Relaxed structures: PdAu

Films of PdAu with (110) faces were cut to different thicknesses. Each has the bulk's composition, and bare surfaces. Indices refer to the conventional cell of the ordered crystal (P4/mmm). On the cubic axes of the simpler crystal in which Pd and Au aren't told apart, (110) is of the type {100}. The in-plane lattice was held at the bulk's, and all atoms relaxed.

PdAu (P4/mmm), relaxed in PBEsol (GPAW):
{"group": "P4/mmm", "cell": {"a": 2.827, "c": 3.977}, "sites": [["Au", "1d", 0.5, 0.5, 0.5], ["Pd", "1a", 0, 0, 0]]}

PdAu (P4/mmm), relaxed in LDA (SIESTA):
{"group": "P4/mmm", "cell": {"a": 2.806, "c": 3.874}, "sites": [["Au", "1d", 0.5, 0.5, 0.5], ["Pd", "1a", 0, 0, 0]]}

The (110) surface of PdAu (P4/mmm), 6.0 Å film, relaxed in PBEsol (GPAW):
6
Lattice="3.9764 0 0 0 3.9975 0 0 0 16.984" pbc="T T F"
Au 1.988 0 6.472
Pd 0 1.999 6.542
Pd 0 0 8.492
Au 1.988 1.999 8.492
Pd 0 1.999 10.441
Au 1.988 0 10.512

The (110) surface of PdAu (P4/mmm), 6.0 Å film, relaxed in LDA (SIESTA):
6
Lattice="3.8868 0 0 0 3.9614 0 0 0 16.984" pbc="T T F"
Au 1.943 0 6.479
Pd 0 1.981 6.561
Pd 0 0 8.492
Au 1.943 1.981 8.492
Pd 0 1.981 10.423
Au 1.943 0 10.505

The (110) surface of PdAu (P4/mmm), 8.0 Å film, relaxed in PBEsol (GPAW):
8
Lattice="3.9764 0 0 0 3.9975 0 0 0 18.9759" pbc="T T F"
Au 1.988 0 6.467
Pd 0 1.999 6.555
Pd 0 0 8.486
Au 1.988 1.999 8.488
Au 1.988 0 10.488
Pd 0 1.999 10.49
Pd 0 0 12.421
Au 1.988 1.999 12.509

The (110) surface of PdAu (P4/mmm), 8.0 Å film, relaxed in LDA (SIESTA):
8
Lattice="3.8868 0 0 0 3.9614 0 0 0 18.9759" pbc="T T F"
Au 1.943 0 6.485
Pd 0 1.981 6.58
Pd 0 0 8.492
Au 1.943 1.981 8.499
Au 1.943 0 10.477
Pd 0 1.981 10.483
Pd 0 0 12.396
Au 1.943 1.981 12.491

The (110) surface of PdAu (P4/mmm), 10.0 Å film, relaxed in PBEsol (GPAW):
10
Lattice="3.9764 0 0 0 3.9975 0 0 0 20.9679" pbc="T T F"
Au 1.988 0 6.466
Pd 0 1.999 6.547
Pd 0 0 8.491
Au 1.988 1.999 8.485
Au 1.988 0 10.484
Pd 0 1.999 10.484
Pd 0 0 12.477
Au 1.988 1.999 12.483
Pd 0 1.999 14.421
Au 1.988 0 14.502

The (110) surface of PdAu (P4/mmm), 10.0 Å film, relaxed in LDA (SIESTA):
10
Lattice="3.8868 0 0 0 3.9614 0 0 0 20.9679" pbc="T T F"
Au 1.943 0 6.494
Pd 0 1.981 6.584
Pd 0 0 8.507
Au 1.943 1.981 8.506
Au 1.943 0 10.484
Pd 0 1.981 10.484
Pd 0 0 12.461
Au 1.943 1.981 12.461
Pd 0 1.981 14.384
Au 1.943 0 14.474

The (110) surface of PdAu (P4/mmm), 12.0 Å film, relaxed in PBEsol (GPAW):
12
Lattice="3.9764 0 0 0 3.9975 0 0 0 22.9599" pbc="T T F"
Au 1.988 0 6.471
Pd 0 1.999 6.545
Pd 0 0 8.486
Au 1.988 1.999 8.489
Au 1.988 0 10.482
Pd 0 1.999 10.49
Pd 0 0 12.47
Au 1.988 1.999 12.478
Au 1.988 0 14.471
Pd 0 1.999 14.474
Pd 0 0 16.414
Au 1.988 1.999 16.489

The (110) surface of PdAu (P4/mmm), 12.0 Å film, relaxed in LDA (SIESTA):
12
Lattice="3.8868 0 0 0 3.9614 0 0 0 22.9599" pbc="T T F"
Au 1.943 0 6.507
Pd 0 1.981 6.592
Pd 0 0 8.512
Au 1.943 1.981 8.519
Au 1.943 0 10.492
Pd 0 1.981 10.499
Pd 0 0 12.461
Au 1.943 1.981 12.468
Au 1.943 0 14.441
Pd 0 1.981 14.448
Pd 0 0 16.368
Au 1.943 1.981 16.453
